Crystal record: Sr2BiNiO5 (Ima2)

The starting structure is that of Sr2ScGaO5 (Ima2), with Ga replaced by Ni, and Sc replaced by Bi.

Method
VASP relaxed the atoms and the lattice in PBE+U, with PBE PAW potentials (O, Ni_pv, Sr_sv, Bi), a 520 eV cutoff, Gaussian smearing of 0.05 eV, U = 6.2 eV on Ni d and 4×4×4 k-points along the computed cell's own vectors. r2SCAN was run once at that geometry, with no U, from the same starting spins. The spins are collinear and spin–orbit coupling is left out, so no moment has an orbital part. An atom's moment is the part within a sphere round it, so the atoms' moments needn't add up to the cell's. In a test, such moments on V to Ni lay typically 0.2 to 0.4 μB from measured ordered moments. In a test, a search of spin orders like the one below ended with antiparallel spins for three in four known antiferromagnets, and with parallel ones for seven in eight ferromagnets.

Computing times, on virtual CPUs of a shared Intel Xeon server
Method | k-points | Work | Runs | Total CPU time
PBE+U (VASP) | 4×4×4 | 1 cell of 18 atoms, relaxed | 16 | 11 h
r2SCAN (VASP) | 4×4×4 | 1 cell of 18 atoms, fixed geometry | 1 | 1.7 h
A total includes any relaxation, mostly from another method's geometry, and further runs for band edges, spin states, other properties or references, whose cells and meshes can differ.

A machine-learned potential finds that the relaxed structure, once disturbed, distorts and gains about 12 meV per atom or more. In a metal, r2SCAN tends to overstate moments. The PBE+U formation energy is against the pure elements, each relaxed by the same method but with no U on Ni. It includes the fitted corrections of Wang et al. (2021) that the Materials Project uses: −0.687 eV for each O and −2.541 eV for each Ni. In a test on known compounds, such values lay typically 0.05 eV per atom from measured enthalpies, and over 0.18 in one case of ten. It doesn't show whether the crystal is stable against other compounds.

Structure
The crystal is orthorhombic (Ima2). Its 18-atom cell in JSON:
{"lattice_angstrom": [[0.0, 0.0, 6.0223], [0.0, 6.174, 0.0], [-7.8097, 3.087, 3.0112]], "species": ["O", "O", "O", "O", "O", "O", "O", "O", "O", "O", "Ni", "Ni", "Sr", "Sr", "Sr", "Sr", "Bi", "Bi"], "fractional": [[0.2869, 0.7871, 0.9434], [0.2302, 0.2129, 0.0566], [0.7302, 0.2304, 0.0566], [0.7869, 0.7696, 0.9434], [0.3204, 0.4514, 0.2817], [0.6021, 0.5486, 0.7183], [0.1021, 0.2331, 0.7183], [0.8204, 0.7669, 0.2817], [0.597, 0.0882, 0.5], [0.097, 0.9118, 0.5], [0.7783, 0.8113, 0.5], [0.2783, 0.1887, 0.5], [0.8932, 0.3788, 0.2526], [0.1458, 0.6212, 0.7474], [0.6458, 0.1315, 0.7474], [0.3932, 0.8685, 0.2526], [0.5018, 0.5, 0.0], [0.0018, 0.0, 0.0]]}

Spin moments in μB, in the same order of atoms:
PBE+U: 0.00 0.00 0.00 0.00 −0.04 0.04 −0.04 0.04 0.00 0.00 1.77 −1.77 0.00 0.00 0.00 0.00 0.00 0.00
r2SCAN: 0.00 0.00 0.00 0.00 −0.08 0.08 −0.08 0.08 0.00 0.00 1.63 −1.63 0.00 0.00 0.00 0.00 0.00 0.00

Results
Net spin moment of the 18-atom cell: PBE+U gives 0.00 μB, r2SCAN gives 0.00 μB
Formation energy: PBE+U gives −2.138 eV/atom
Volume: PBE+U gives 16.13 Å³ per atom

In PBE+U the state given has antiparallel spins that cancel, and no gap or one of under 0.1 eV. Its spins started with sizes of 3 μB on Ni. The crystal was first relaxed from a start with parallel spins, and one other pattern of signs was then tried at that geometry. That lay 13 meV per atom of Ni below the first state, so it was relaxed in its turn and is the one given. The first had parallel spins, with a net moment of 4.05 μB for this cell. An order that wasn't tried may lie lower. The relaxation kept the symmetry of the atoms and their starting spins. Any distortions of under 0.02 Å were then averaged out.